Relaxed structures: Pb3Sb2O8

Biaxial strain was applied to Pb3Sb2O8 in the (001) plane. Positive strain is tensile. The atoms and the rest of the lattice relaxed, so that the only stress is the imposed one.

Pb3Sb2O8 (C2/m), -3% biaxial strain in the (001) plane, relaxed in r2SCAN+rVV10 (VASP):
{"group": "C2/m", "cell": {"a": 10.661, "b": 6.269, "c": 7.962, "beta": 130.12}, "sites": [["O", "4i", 0.1591, 0.5, 0.6258], ["O", "4i", 0.2465, 0, 0.9425], ["O", "8j", 0.0752, 0.2772, 0.2721], ["Pb", "2a", 0, 0, 0], ["Pb", "4i", 0.1986, 0, 0.605], ["Sb", "4i", 0.0605, 0.5, 0.7574]]}

Pb3Sb2O8 (C2/m), -3% biaxial strain in the (001) plane, relaxed in rev-vdW-DF2 (VASP):
{"group": "C2/m", "cell": {"a": 10.85, "b": 6.251, "c": 8.141, "beta": 130.89}, "sites": [["O", "4i", 0.1634, 0.5, 0.6361], ["O", "4i", 0.2424, 0, 0.9324], ["O", "8j", 0.0744, 0.2754, 0.2743], ["Pb", "2a", 0, 0, 0], ["Pb", "4i", 0.198, 0, 0.6008], ["Sb", "4i", 0.0663, 0.5, 0.7657]]}

Pb3Sb2O8 (C2/m), -1.5% biaxial strain in the (001) plane, relaxed in r2SCAN+rVV10 (VASP):
{"group": "C2/m", "cell": {"a": 10.825, "b": 6.366, "c": 7.959, "beta": 131.53}, "sites": [["O", "4i", 0.1568, 0.5, 0.625], ["O", "4i", 0.2455, 0, 0.9422], ["O", "8j", 0.0756, 0.2802, 0.2702], ["Pb", "2a", 0, 0, 0], ["Pb", "4i", 0.1992, 0, 0.6064], ["Sb", "4i", 0.0555, 0.5, 0.7516]]}

Pb3Sb2O8 (C2/m), -1.5% biaxial strain in the (001) plane, relaxed in rev-vdW-DF2 (VASP):
{"group": "C2/m", "cell": {"a": 11.017, "b": 6.347, "c": 8.111, "beta": 132.28}, "sites": [["O", "4i", 0.1589, 0.5, 0.6301], ["O", "4i", 0.2428, 0, 0.9362], ["O", "8j", 0.0755, 0.2777, 0.2728], ["Pb", "2a", 0, 0, 0], ["Pb", "4i", 0.199, 0, 0.604], ["Sb", "4i", 0.0584, 0.5, 0.7551]]}

Pb3Sb2O8 (C2/m), +1.5% biaxial strain in the (001) plane, relaxed in r2SCAN+rVV10 (VASP):
{"group": "C2/m", "cell": {"a": 11.153, "b": 6.56, "c": 7.996, "beta": 134.09}, "sites": [["O", "4i", 0.156, 0.5, 0.6302], ["O", "4i", 0.2412, 0, 0.9334], ["O", "8j", 0.0733, 0.2861, 0.2661], ["Pb", "2a", 0, 0, 0], ["Pb", "4i", 0.2004, 0, 0.6043], ["Sb", "4i", 0.0516, 0.5, 0.7486]]}

Pb3Sb2O8 (C2/m), +1.5% biaxial strain in the (001) plane, relaxed in rev-vdW-DF2 (VASP):
{"group": "C2/m", "cell": {"a": 11.353, "b": 6.541, "c": 8.06, "beta": 134.2}, "sites": [["O", "4i", 0.0237, 0, 0.3662], ["O", "4i", 0.1895, 0.5, 0.9285], ["O", "8j", 0.1954, 0.2832, 0.2686], ["Pb", "2a", 0, 0, 0], ["Pb", "4i", 0.0979, 0.5, 0.3973], ["Sb", "4i", 0.197, 0, 0.7508]]}

Pb3Sb2O8 (C2/m), +3% biaxial strain in the (001) plane, relaxed in r2SCAN+rVV10 (VASP):
{"group": "C2/m", "cell": {"a": 11.288, "b": 6.657, "c": 7.963, "beta": 134.71}, "sites": [["O", "4i", 0.0225, 0, 0.6786], ["O", "4i", 0.189, 0.5, 0.4503], ["O", "8j", 0.1926, 0.2886, 0.1211], ["Pb", "2a", 0, 0, 0], ["Pb", "4i", 0.0986, 0.5, 0.7998], ["Sb", "4i", 0.1975, 0, 0.6469]]}

Pb3Sb2O8 (C2/m), +3% biaxial strain in the (001) plane, relaxed in rev-vdW-DF2 (VASP):
{"group": "C2/m", "cell": {"a": 11.354, "b": 6.637, "c": 8.01, "beta": 134.03}, "sites": [["O", "4i", 0.0207, 0, 0.6781], ["O", "4i", 0.1863, 0.5, 0.45], ["O", "8j", 0.1952, 0.2857, 0.1239], ["Pb", "2a", 0, 0, 0], ["Pb", "4i", 0.1003, 0.5, 0.802], ["Sb", "4i", 0.1975, 0, 0.6447]]}

Pb3Sb2O8 (C2/m), +3% biaxial strain in the (001) plane, other dimensions held, relaxed in r2SCAN+rVV10 (VASP):
{"group": "C2/m", "cell": {"a": 11.318, "b": 6.657, "c": 8.087, "beta": 133.7}, "sites": [["O", "4i", 0.1534, 0.5, 0.6298], ["O", "4i", 0.2488, 0.5, 0.0577], ["O", "8j", 0.0737, 0.2873, 0.267], ["Pb", "2a", 0, 0, 0], ["Pb", "4i", 0.2074, 0, 0.616], ["Sb", "4i", 0.0473, 0.5, 0.7435]]}

Pb3Sb2O8 (C2/m), +3% biaxial strain in the (001) plane, other dimensions held, relaxed in rev-vdW-DF2 (VASP):
{"group": "C2/m", "cell": {"a": 11.52, "b": 6.637, "c": 8.232, "beta": 134.37}, "sites": [["O", "4i", 0.0211, 0, 0.366], ["O", "4i", 0.1875, 0.5, 0.9368], ["O", "8j", 0.1964, 0.2842, 0.2702], ["Pb", "2a", 0, 0, 0], ["Pb", "4i", 0.0943, 0.5, 0.387], ["Sb", "4i", 0.1965, 0, 0.7463]]}
